In4TeS (C2/m)

This crystal was modelled from In2Te (C2/m) by making a 2 + 2 superlattice of Te and S (001) planes.

How was it computed?
PBEsol: plane-wave DFT (VASP), gave the structure
HSE06: hybrid DFT (VASP), at the PBEsol geometry
PET-MAD-S 1.6: machine-learned potential, relaxed for itself
r2SCAN: meta-GGA DFT (VASP), relaxed for itself

Computing times, on virtual CPUs of a shared Intel Xeon server
Method | k-points | One run
PBEsol (VASP) | 8×8×3 | 3.3 min on 4 CPUs
r2SCAN (VASP) | 8×8×3 | 2.5 min on 12 CPUs
MS-PBEl (VASP) | 8×8×3 | 3.7 min on 8 CPUs
HSE06 (VASP) | 8×8×4 | 2.4 h on 16 CPUs
PET-MAD-S 1.6 | n/a | under 1 s on 1 CPU
One run is the wall time to compute the 12-atom cell from scratch, at fixed geometry with those k-points, plus any analysis of its bands, orbitals and charges, which differs between methods. HSE06 (VASP) takes its exact exchange from every second k-point along each axis.

The formation energy's elemental references include the S8 molecule. HSE06 tends to make a metal's bands too wide and its moments too large, so a GGA is often nearer to measurement. The density of states is a broadened average over interpolated bands, and can be 20% or more from the value at the Fermi level itself.

Where are the atoms?
The crystal is monoclinic (C2/m). Its primitive cell in POSCAR format:
In4TeS
1.0
1.3308 -3.9633 0
-6.6808 -0.0382 0.0575
-0.0874 -0.0294 -12.1683
In S Te
8 2 2
Direct
0.9731 0.9462 0.8743
0.9918 0.9836 0.3736
0.0269 0.0538 0.6257
0.0082 0.0164 0.1264
0.3329 0.6657 0.633
0.3405 0.681 0.0986
0.6671 0.3343 0.867
0.6595 0.319 0.4014
0.3228 0.6455 0.8708
0.6772 0.3545 0.6292
0.325 0.65 0.3705
0.675 0.35 0.1295

What does the calculation predict?
Method | Formation energy (eV/atom) | Volume per atom (Å³) | Density of states within 0.4 eV of E_F (states/eV per atom)
PBEsol | −0.217 | 26.90 | 0.33
HSE06 | n/a | n/a | 0.23
PET-MAD-S 1.6 | −0.324 | 27.80 | n/a
r2SCAN | −0.316 | 27.98 | 0.28

It has no band gap in PBEsol, and the states at the Fermi level are mainly In p and In s. It has none in HSE06 either.

What is known of its stability?
At 0 K, PET-MAD-S 1.6 finds a vibration that is very soft or unstable.